Relaxed structures: WMo3S8

One point defect at a time was put into WMo3S8: Mo vacancy (site 1 of 3); Mo vacancy (site 2 of 3). The perfect cell has 24 atoms. Its lattice was held, and the atoms relaxed.

A neutral Mo vacancy (site 2 of 3) in WMo3S8 (Pmm2), 24-atom cell, spin-polarized, relaxed in PBE+D3(BJ) (GPAW):
{"group": "Amm2", "cell": {"a": 12.08, "b": 6.299, "c": 10.912}, "sites": [["Mo", "2a", 0, 0, 0.914], ["Mo", "4d", 0, 0.2461, 0.6679], ["Mo", "4e", 0.5, 0.25, 0.8338], ["S", "4c", 0.1275, 0, 0.5832], ["S", "4c", 0.1284, 0, 0.0833], ["S", "4c", 0.3698, 0, 0.9167], ["S", "4c", 0.37, 0, 0.4167], ["S", "8f", 0.1275, 0.25, 0.8333], ["S", "8f", 0.3699, 0.2499, 0.6668], ["W", "2b", 0.5, 0, 0.0829], ["W", "2b", 0.5, 0, 0.5829]]}
